Relaxed structures: MgZr2In

In MgZr2In, one Mg atom in 8 was replaced by Zn or Pb. All runs used one cell of 32 atoms, in which the atoms and the lattice relaxed.

Zn substituting for Mg in MgZr2In (P4/mmm), 1 in 8, relaxed in r2SCAN:
{"group": "I4/mmm", "cell": {"a": 12.503, "c": 8.857}, "sites": [["In", "8i", 0, 0.2523, 0], ["In", "8j", 0, 0.2478, 0.5], ["Mg", "2b", 0, 0, 0.5], ["Mg", "4c", 0, 0.5, 0], ["Mg", "8h", 0.2471, 0.2471, 0.5], ["Zn", "2a", 0, 0, 0], ["Zr", "16k", 0.1254, 0.3746, 0.25], ["Zr", "16m", 0.1231, 0.1231, 0.242]]}

Zn substituting for Mg in MgZr2In (P4/mmm), 1 in 8, relaxed in PBEsol:
{"group": "I4/mmm", "cell": {"a": 12.339, "c": 8.8}, "sites": [["In", "8i", 0, 0.2522, 0], ["In", "8j", 0, 0.2477, 0.5], ["Mg", "2b", 0, 0, 0.5], ["Mg", "4c", 0, 0.5, 0], ["Mg", "8h", 0.247, 0.247, 0.5], ["Zn", "2a", 0, 0, 0], ["Zr", "16k", 0.1254, 0.3746, 0.25], ["Zr", "16m", 0.1232, 0.1232, 0.2414]]}

Pb substituting for Mg in MgZr2In (P4/mmm), 1 in 8, relaxed in r2SCAN:
{"group": "I4/mmm", "cell": {"a": 12.561, "c": 8.911}, "sites": [["In", "8i", 0, 0.258, 0], ["In", "8j", 0, 0.2491, 0.5], ["Mg", "2b", 0, 0, 0.5], ["Mg", "4c", 0, 0.5, 0], ["Mg", "8h", 0.2482, 0.2482, 0.5], ["Pb", "2a", 0, 0, 0], ["Zr", "16k", 0.1257, 0.3743, 0.25], ["Zr", "16m", 0.1251, 0.1251, 0.2471]]}

Pb substituting for Mg in MgZr2In (P4/mmm), 1 in 8, relaxed in PBEsol:
{"group": "I4/mmm", "cell": {"a": 12.4, "c": 8.848}, "sites": [["In", "8i", 0, 0.2576, 0], ["In", "8j", 0, 0.2492, 0.5], ["Mg", "2b", 0, 0, 0.5], ["Mg", "4c", 0, 0.5, 0], ["Mg", "8h", 0.2485, 0.2485, 0.5], ["Pb", "2a", 0, 0, 0], ["Zr", "16k", 0.1257, 0.3743, 0.25], ["Zr", "16m", 0.1253, 0.1253, 0.2475]]}
